Computed properties of MgGa2Se4 (R-3m)

MgGa2Se4 was derived from MgAl2Se4 (R-3m) by replacing Al by Ga.

How was it computed?
The geometry is from HSE06+D3 (VASP, 450 eV cutoff) under symmetry constraints. Values from r2SCAN+D3(BJ) (our DFT code) follow a separate relaxation.

Computing times, on virtual CPUs of a shared AMD EPYC server
Method | k-points | One run
HSE06+D3 (VASP) | 4×4×4 | not given
r2SCAN+D3(BJ) (our DFT code) | 7×7×7 | 43 s on 1 CPU
r2SCAN+rVV10 (our DFT code) | 7×7×7 | 32 s on 1 CPU
RS-DDH (VASP) | 4×4×4 | not given
One run is the wall time to compute the 7-atom cell from scratch, at fixed geometry with those k-points, plus any analysis of its bands, orbitals and charges, which differs between methods. One run of RS-DDH (VASP) leaves out the run for its permittivity. Semilocal runs correct the energies, forces and stresses of HSE06+D3 (VASP) for a coarse k-mesh, and a single run's time leaves them out.

HSE06+D3 (VASP): In tests on layered crystals, this functional mostly had a layer's own lattice within 1%, but put the layers 2 to 3% too far apart. The HSE06+D3 k-mesh is coarse, which can put its gap about 0.05 eV off.

Where are the atoms?
data_MgGa2Se4
_symmetry_space_group_name_H-M 'R-3m'
_symmetry_Int_Tables_number 166
_cell_length_a 3.886
_cell_length_b 3.886
_cell_length_c 38.951
_cell_angle_alpha 90
_cell_angle_beta 90
_cell_angle_gamma 120
loop_
_atom_site_label
_atom_site_fract_x
_atom_site_fract_y
_atom_site_fract_z
Mg1 0 0 0
Ga1 0 0 0.2383
Se1 0 0 0.1227
Se2 0 0 0.2975

What is known of its stability?
At 0 K, HSE06+D3 finds no imaginary vibration at the zone centre.

What does the calculation predict?
Method | Band gap (eV) | Formation energy (eV/atom) | Volume per atom (Å³)
HSE06+D3 | 1.32 | n/a | 24.26
r2SCAN+D3(BJ) | 0.83 | −0.924 | 23.95

In HSE06+D3 the valence edge is mainly Se p; the conduction edge is mainly Ga s and Se s. rVV10 in our DFT code disagrees on the band gap, giving 0.00 eV. Local-orbital LDA in the program SIESTA disagrees on the band gap, giving 0.09 eV.

What has been measured?
The measured lattice constant a is 3.95 Å (quoted by Wang et al., 2022; one of 2 reports), while HSE06+D3 gives 3.886 Å. The measured lattice constant c is 38.893 Å (quoted by Wang et al., 2022; one of 2 reports), while HSE06+D3 gives 38.951 Å. The measured volume per atom is 25.03 Å³ (quoted by Wang et al., 2022; one of 2 reports), while HSE06+D3 gives 24.26 Å³. The measured band gap is 2.2 eV at 290 K (J. Korean Inst. Telematics Electron. 25, 402, 1988), while HSE06+D3 gives 1.32 eV.